Relaxed structures: Mg2Cd2STe3

In Mg2Cd2STe3, one Te atom in 12 (next to 3 Cd and 1 Mg) was replaced by As or Bi. All runs used one cell of 32 atoms, in which the atoms and the lattice relaxed.

Mg2Cd2STe3 (P1), relaxed in r2SCAN (our DFT code):
32
Lattice="6.0558 -2.2324 7.5904 7.4294 6.6981 -0.0219 -1.3735 8.9309 7.6128" pbc="T T T"
Mg 3.263 2.233 1.655
Te 5.978 6.698 2.312
Mg 6.687 4.465 3.763
Mg 6.687 8.93 3.763
Te 1.999 2.233 4.217
Te 9.428 4.466 4.195
Te 1.999 6.698 4.217
Cd 10.032 6.698 5.836
Cd 2.602 4.466 5.858
Cd 2.602 8.931 5.858
Te 5.429 0.001 6.21
Te 5.429 4.466 6.21
Te 5.429 8.931 6.211
Cd 6.298 2.233 7.669
Cd 6.298 6.699 7.669
Cd -1.131 8.931 7.692
Cd 6.298 11.164 7.67
S 8.825 2.233 8.138
S 8.825 6.698 8.138
S 8.825 11.164 8.138
S 1.395 8.931 8.16
Mg 9.318 4.466 9.246
Mg 9.318 8.931 9.246
Mg 1.889 6.698 9.268
Te 4.604 2.233 9.925
Te 4.604 6.698 9.925
Te 4.604 11.163 9.925
Mg 5.313 4.465 11.376
Mg 5.313 8.931 11.376
Te 8.055 8.931 11.808
Cd 8.658 11.164 13.448
Te 11.485 11.164 13.801

Mg2Cd2STe3 (P1), relaxed in PBEsol (our DFT code):
32
Lattice="6.0036 -2.2209 7.5352 7.3643 6.6639 -0.0208 -1.3605 8.8853 7.5567" pbc="T T T"
Mg 3.226 2.221 1.633
Te 5.93 6.663 2.289
Mg 6.631 4.442 3.743
Mg 6.631 8.885 3.743
Te 1.999 2.222 4.2
Te 9.363 4.443 4.179
Te 1.999 6.664 4.2
Cd 2.58 4.443 5.817
Cd 9.944 6.664 5.796
Cd 2.58 8.885 5.817
Te 5.374 0.001 6.18
Te 5.374 4.443 6.18
Te 5.374 8.886 6.18
Cd 6.243 2.222 7.609
Cd 6.243 6.665 7.609
Cd -1.121 8.886 7.63
Cd 6.243 11.107 7.609
S 8.742 2.222 8.065
S 8.742 6.664 8.065
S 1.377 8.885 8.086
S 8.742 11.107 8.065
Mg 9.229 4.443 9.168
Mg 1.865 6.664 9.189
Mg 9.23 8.886 9.168
Te 4.569 2.221 9.845
Te 4.569 6.664 9.845
Te 4.569 11.106 9.845
Mg 5.271 4.442 11.299
Mg 5.271 8.885 11.299
Te 8.003 8.886 11.736
Cd 8.583 11.107 13.353
Te 11.378 11.108 13.715

Mg2Cd2STe3 (P1), relaxed in SG4 (VASP):
32
Lattice="6.0001 -2.2187 7.5225 7.3654 6.658 -0.0249 -1.3646 8.8772 7.548" pbc="T T T"
Mg 3.222 2.219 1.627
Te 5.923 6.658 2.282
Mg 6.629 4.438 3.733
Mg 6.629 8.877 3.733
Te 1.994 2.22 4.186
Te 9.36 4.439 4.16
Te 1.995 6.658 4.186
Cd 2.575 4.439 5.809
Cd 9.94 6.658 5.784
Cd 2.575 8.877 5.809
Te 5.372 0.001 6.167
Te 5.373 4.439 6.167
Te 5.373 8.878 6.167
Cd 6.246 2.22 7.601
Cd 6.246 6.658 7.601
Cd -1.119 8.877 7.626
Cd 6.246 11.097 7.601
S 8.746 2.22 8.059
S 8.746 6.658 8.059
S 1.381 8.877 8.085
S 8.746 11.097 8.06
Mg 9.223 4.439 9.15
Mg 9.223 8.878 9.15
Mg 1.858 6.658 9.175
Te 4.558 2.219 9.83
Te 4.558 6.658 9.83
Te 4.558 11.096 9.83
Mg 5.264 4.439 11.28
Mg 5.264 8.877 11.281
Te 7.995 8.878 11.708
Cd 8.576 11.097 13.332
Te 11.373 11.097 13.69

As substituting for Te (next to 3 Cd and 1 Mg) in Mg2Cd2STe3 (P1), 1 in 12, relaxed in r2SCAN (our DFT code):
32
Lattice="6.0995 -2.1936 7.6403 7.4349 6.5822 0.0164 -1.3325 8.7735 7.6218" pbc="T T T"
Mg 3.273 2.202 1.695
Te 5.982 6.581 2.304
Mg 6.731 4.406 3.814
Mg 6.719 8.763 3.803
Te 2.016 6.579 4.24
Te 2.015 2.147 4.251
Te 9.459 4.428 4.272
Cd 2.636 4.361 5.882
Cd 2.621 8.787 5.909
Cd 10.318 6.58 5.974
As 5.464 0 6.193
Te 5.455 4.334 6.262
Te 5.449 8.775 6.25
Cd 6.318 -1.979 7.637
Cd 6.329 1.981 7.628
Cd 6.364 6.558 7.732
Cd 6.345 10.991 7.744
S 8.846 2.185 8.19
S 8.874 6.577 8.182
S 1.408 8.787 8.184
S 8.864 10.968 8.198
Mg 9.36 4.384 9.31
Mg 1.923 6.591 9.315
Mg 9.373 8.76 9.321
Te 4.662 2.18 9.93
Te 4.649 6.602 9.968
Te 4.656 10.96 9.987
Mg 5.379 4.381 11.42
Mg 5.331 8.776 11.556
Te 8.103 8.78 11.874
Cd 8.741 10.981 13.531
Te 11.564 11.022 13.898

As substituting for Te (next to 3 Cd and 1 Mg) in Mg2Cd2STe3 (P1), 1 in 12, relaxed in PBEsol (our DFT code):
32
Lattice="6.0547 -2.1784 7.5947 7.3737 6.5377 0.0219 -1.3168 8.7154 7.5724" pbc="T T T"
Mg 3.243 2.188 1.677
Te 5.938 6.534 2.283
Mg 6.682 4.375 3.804
Mg 6.67 8.704 3.788
Te 2.017 2.128 4.237
Te 2.018 6.537 4.227
Te 9.401 4.401 4.265
Cd 2.619 4.331 5.844
Cd 2.605 8.729 5.876
Cd 10.225 6.536 5.952
As 5.412 0.001 6.172
Te 5.404 4.303 6.24
Te 5.399 8.717 6.225
Cd 6.276 -1.966 7.593
Cd 6.286 1.972 7.582
Cd 6.311 6.514 7.679
Cd 6.297 10.918 7.691
S 8.773 2.173 8.127
S 8.795 6.533 8.121
S 1.395 8.727 8.119
S 8.79 10.894 8.134
Mg 9.282 4.356 9.249
Mg 1.908 6.544 9.248
Mg 9.295 8.702 9.259
Te 4.635 2.168 9.858
Te 4.623 6.56 9.898
Te 4.631 10.884 9.917
Mg 5.345 4.353 11.361
Mg 5.3 8.716 11.498
Te 8.062 8.723 11.815
Cd 8.681 10.91 13.451
Te 11.47 10.953 13.834

As substituting for Te (next to 3 Cd and 1 Mg) in Mg2Cd2STe3 (P1), 1 in 12, relaxed in SG4 (VASP):
32
Lattice="6.0578 -2.1743 7.5876 7.3781 6.525 0.0213 -1.3183 8.6986 7.5659" pbc="T T T"
Mg 3.244 2.184 1.677
Te 5.934 6.52 2.277
Mg 6.683 4.366 3.801
Mg 6.67 8.688 3.779
Te 2.01 2.12 4.225
Te 2.015 6.523 4.217
Te 9.4 4.394 4.254
Cd 2.617 4.319 5.84
Cd 2.604 8.712 5.873
Cd 10.227 6.523 5.951
As 5.413 0.001 6.158
Te 5.405 4.288 6.233
Te 5.401 8.703 6.214
Cd 6.291 -1.955 7.592
Cd 6.302 1.962 7.579
Cd 6.317 6.501 7.673
Cd 6.307 10.899 7.687
S 8.787 2.169 8.128
S 8.803 6.521 8.12
S 1.403 8.71 8.123
S 8.8 10.873 8.135
Mg 9.284 4.348 9.24
Mg 1.906 6.531 9.242
Mg 9.3 8.686 9.249
Te 4.632 2.167 9.844
Te 4.618 6.549 9.888
Te 4.627 10.862 9.907
Mg 5.347 4.345 11.35
Mg 5.305 8.7 11.485
Te 8.064 8.707 11.796
Cd 8.687 10.889 13.44
Te 11.478 10.938 13.82

Bi substituting for Te (next to 3 Cd and 1 Mg) in Mg2Cd2STe3 (P1), 1 in 12, spin-polarized, relaxed in r2SCAN (our DFT code):
32
Lattice="6.1325 -2.1952 7.6995 7.4935 6.5896 0.0025 -1.3564 8.7829 7.6948" pbc="T T T"
Cd 0.294 0.178 0.225
Mg 3.335 2.194 1.723
Te 6.003 6.591 2.4
Mg 6.744 4.362 3.851
Mg 6.73 8.797 3.864
Te 1.98 2.186 4.24
Te 9.477 4.4 4.255
Te 2.032 6.58 4.286
Cd 2.652 4.353 5.927
Cd 10.098 6.59 5.983
Cd 2.65 8.785 5.953
Bi 5.438 0.006 6.122
Te 5.486 4.21 6.307
Te 5.484 8.784 6.311
Cd 6.333 6.502 7.732
Cd 6.387 11.061 7.712
Cd 6.447 2.027 7.92
S 8.912 10.984 8.225
S 8.975 2.199 8.274
S 8.845 6.581 8.265
S 1.47 8.786 8.275
Mg 9.422 4.412 9.409
Mg 1.936 6.573 9.406
Mg 9.423 8.782 9.367
Te 4.673 6.556 10.004
Te 4.71 10.997 9.977
Te 4.648 2.21 10.076
Mg 5.517 8.782 11.391
Mg 5.414 4.412 11.559
Te 8.233 8.797 11.963
Cd 8.795 11.018 13.638
Te 11.636 11.159 14.011

Bi substituting for Te (next to 3 Cd and 1 Mg) in Mg2Cd2STe3 (P1), 1 in 12, spin-polarized, relaxed in PBEsol (our DFT code):
32
Lattice="6.0875 -2.1819 7.6583 7.4434 6.5475 -0.0019 -1.3262 8.6976 7.6284" pbc="T T T"
Cd 0.28 0.204 0.191
Mg 3.301 2.173 1.707
Te 5.98 6.533 2.362
Mg 6.69 4.333 3.848
Mg 6.69 8.73 3.829
Te 1.98 2.154 4.229
Te 9.416 4.364 4.251
Te 2.051 6.518 4.263
Cd 2.637 4.307 5.89
Cd 2.642 8.702 5.918
Cd 10.027 6.533 5.954
Bi 5.392 0.012 6.082
Te 5.432 4.171 6.292
Te 5.446 8.709 6.27
Cd 6.354 10.974 7.637
Cd 6.284 6.451 7.685
Cd 6.427 1.997 7.844
S 8.849 10.896 8.146
S 8.921 2.18 8.213
S 8.772 6.526 8.196
S 1.463 8.697 8.195
Mg 9.366 4.378 9.344
Mg 1.924 6.508 9.337
Mg 9.369 8.711 9.284
Te 4.652 6.502 9.941
Te 4.7 10.907 9.881
Te 4.637 2.181 9.981
Mg 5.524 8.726 11.317
Mg 5.401 4.361 11.484
Te 8.228 8.71 11.892
Cd 8.763 10.914 13.546
Te 11.567 11.062 13.913
